TiTa3Mo3Al (Pmm2)

This crystal was built from TiNb3Mo3Al (Pmm2; itself made from Mo3Al by substitution) by replacing Nb by Ta.

How was it computed?
The geometry is from r2SCAN (500 eV cutoff) under symmetry constraints. Values from the hybrid HSE06 follow a separate relaxation.

Computing times, on virtual CPUs of a shared AMD EPYC server
Method | k-points | One run
r2SCAN | 7×7×7 | 74 s on 1 CPU
r2SCAN+SOC | 7×7×7 | 1.7 min on 2 CPUs
HSE06 | 6×6×6 | 93 s on 4 CPUs
One run is the wall time to compute the 8-atom cell from scratch, at fixed geometry with those k-points, plus any analysis of its bands, orbitals and charges, which differs between methods.

The resistivity is only the part that phonons cause in a perfect, ordered crystal, by the Boltzmann equation with harmonic phonons and no thermal expansion. In tests, half of 74 compounds measured 1.1 to 2 times r2SCAN's value, or 1.2 to 2.1 times PBEsol's, in part from their defects. A quarter measured more, carbides often several times as much, and a few about a third less than was computed. Spin-orbit coupling is left out, and can matter with Ta: in tests with Ta, W, Re, Ir and Pt, leaving it out put the resistivity 4 to 36% low. The mean over directions is the inverse of the mean conductivity, and is near a polycrystal's value. HSE06 tends to make a metal's bands too wide and its moments too large, so a GGA is often nearer to measurement.

What does the calculation predict?
Method | Formation energy (eV/atom) | Volume per atom (Å³) | Resistivity from phonons at 300 K (mean over directions), in μΩ cm
r2SCAN | −0.144 | 16.52 | 65.9
HSE06 | −0.143 | 16.43 | n/a

It has no band gap in r2SCAN, and the states at the Fermi level are mainly Ta d and Mo d. It has none in HSE06 either.

What is known of its stability?
At 0 K, r2SCAN finds no imaginary vibration in a supercell of 64 atoms.

Where are the atoms?
data_TiTa3Mo3Al
_symmetry_space_group_name_H-M 'Pmm2'
_symmetry_Int_Tables_number 25
_cell_length_a 5.044
_cell_length_b 5.153
_cell_length_c 5.085
_cell_angle_alpha 90
_cell_angle_beta 90
_cell_angle_gamma 90
loop_
_atom_site_label
_atom_site_fract_x
_atom_site_fract_y
_atom_site_fract_z
Al1 0.5 0.5 0.5024
Ti1 0 0 0.9964
Ta1 0 0.5 0.2508
Ta2 0.5 0.2497 0.9994
Mo1 0.2498 0 0.4977
Mo2 0 0.5 0.7562